Relaxed structures: MgVO3

In MgVO3, the spins of the V atoms were started parallel, alternating in sign from one plane of V to the next, or absent. The atoms, the lattice and the sizes of the moments relaxed in each state.

MgVO3 (R-3), spins ferromagnetic, unstable to distortion according to a learned potential, relaxed in PBEsol:
{"group": "R-3", "cell": {"a": 4.965, "c": 13.821}, "sites": [["Mg", "6c", 0, 0, 0.145], ["O", "18f", 0.0155, 0.3711, 0.9212], ["V", "6c", 0, 0, 0.3514]]}

MgVO3 (R-3), spins ferromagnetic, unstable to distortion according to a learned potential, relaxed in r2SCAN+D3(BJ)-ATM:
{"group": "R-3", "cell": {"a": 4.975, "c": 13.762}, "sites": [["Mg", "6c", 0, 0, 0.1461], ["O", "18f", 0.015, 0.3691, 0.9211], ["V", "6c", 0, 0, 0.3526]]}

MgVO3 (R-3), spins ferromagnetic, unstable to distortion according to a learned potential, relaxed in HISS:
{"group": "R-3", "cell": {"a": 4.979, "c": 13.689}, "sites": [["Mg", "6c", 0, 0, 0.144], ["O", "18f", 0.0152, 0.6421, 0.9221], ["V", "6c", 0, 0, 0.3505]]}

MgVO3 (R-3), spins ferromagnetic, unstable to distortion according to a learned potential, relaxed in HSE06:
{"group": "R-3", "cell": {"a": 4.992, "c": 13.752}, "sites": [["Mg", "6c", 0, 0, 0.1446], ["O", "18f", 0.0147, 0.3721, 0.9218], ["V", "6c", 0, 0, 0.3514]]}

MgVO3 (started in R-3), spins alternating (10-10) planes, relaxed in r2SCAN:
{"group": "P-1", "cell": {"a": 4.933, "b": 5.009, "c": 5.398, "alpha": 62.43, "beta": 64.39, "gamma": 61.17}, "sites": [["Mg", "2i", 0.1508, 0.1412, 0.5662], ["O", "2i", 0.0759, 0.4421, 0.7659], ["O", "2i", 0.2699, 0.9348, 0.2411], ["O", "2i", 0.4665, 0.7225, 0.7614], ["V", "2i", 0.3581, 0.3358, 0.9469]]}

MgVO3 (started in R-3), spins alternating (10-10) planes, relaxed in PBEsol (doubtful: the cells may be in different spin or electronic states, so their differences needn't come from the stated change):
{"group": "P-1", "cell": {"a": 4.871, "b": 4.913, "c": 5.366, "alpha": 88.34, "beta": 63.87, "gamma": 61.07}, "sites": [["Mg", "2i", 0.2942, 0.8445, 0.561], ["O", "2i", 0.1796, 0.2625, 0.747], ["O", "2i", 0.2098, 0.0791, 0.2299], ["O", "2i", 0.4841, 0.4671, 0.2348], ["V", "2i", 0.2644, 0.3677, 0.0407]]}

MgVO3 (started in R-3), spins alternating (10-10) planes, relaxed in r2SCAN+D3(BJ)-ATM:
{"group": "P-1", "cell": {"a": 4.923, "b": 4.996, "c": 5.382, "alpha": 62.42, "beta": 64.37, "gamma": 61.14}, "sites": [["Mg", "2i", 0.1507, 0.1413, 0.566], ["O", "2i", 0.0753, 0.4421, 0.7657], ["O", "2i", 0.2696, 0.9346, 0.2417], ["O", "2i", 0.466, 0.7229, 0.7611], ["V", "2i", 0.3579, 0.3359, 0.947]]}

MgVO3 (started in R-3), spins alternating (10-10) planes, relaxed in HISS:
{"group": "P-1", "cell": {"a": 4.902, "b": 4.995, "c": 5.375, "alpha": 62.48, "beta": 64.12, "gamma": 61.22}, "sites": [["Mg", "2i", 0.1499, 0.1398, 0.5699], ["O", "2i", 0.0751, 0.4444, 0.7669], ["O", "2i", 0.2734, 0.9367, 0.2354], ["O", "2i", 0.4674, 0.7203, 0.7624], ["V", "2i", 0.3545, 0.3385, 0.9489]]}

MgVO3 (started in R-3), spins alternating (10-10) planes, relaxed in HSE06:
{"group": "P-1", "cell": {"a": 4.916, "b": 5.009, "c": 5.395, "alpha": 62.46, "beta": 64.26, "gamma": 61.29}, "sites": [["Mg", "2i", 0.1508, 0.1399, 0.569], ["O", "2i", 0.0764, 0.4436, 0.7663], ["O", "2i", 0.2722, 0.936, 0.2367], ["O", "2i", 0.468, 0.7208, 0.7619], ["V", "2i", 0.3561, 0.3371, 0.948]]}

MgVO3 (R-3), no spin, relaxed in r2SCAN:
{"group": "R-3", "cell": {"a": 4.946, "c": 13.9}, "sites": [["Mg", "6c", 0, 0, 0.1466], ["O", "18f", 0.0145, 0.3687, 0.9207], ["V", "6c", 0, 0, 0.3525]]}

MgVO3 (R-3), no spin, relaxed in PBEsol:
{"group": "R-3", "cell": {"a": 4.934, "c": 13.923}, "sites": [["Mg", "6c", 0, 0, 0.1462], ["O", "18f", 0.0145, 0.3696, 0.9208], ["V", "6c", 0, 0, 0.3515]]}

MgVO3 (R-3), no spin, relaxed in r2SCAN+D3(BJ)-ATM:
{"group": "R-3", "cell": {"a": 4.935, "c": 13.859}, "sites": [["Mg", "6c", 0, 0, 0.1466], ["O", "18f", 0.0147, 0.6463, 0.9206], ["V", "6c", 0, 0, 0.3524]]}

MgVO3 (R-3), no spin, relaxed in HSE06:
{"group": "R-3", "cell": {"a": 4.953, "c": 13.834}, "sites": [["Mg", "6c", 0, 0, 0.1469], ["O", "18f", 0.0128, 0.6423, 0.9206], ["V", "6c", 0, 0, 0.3551]]}
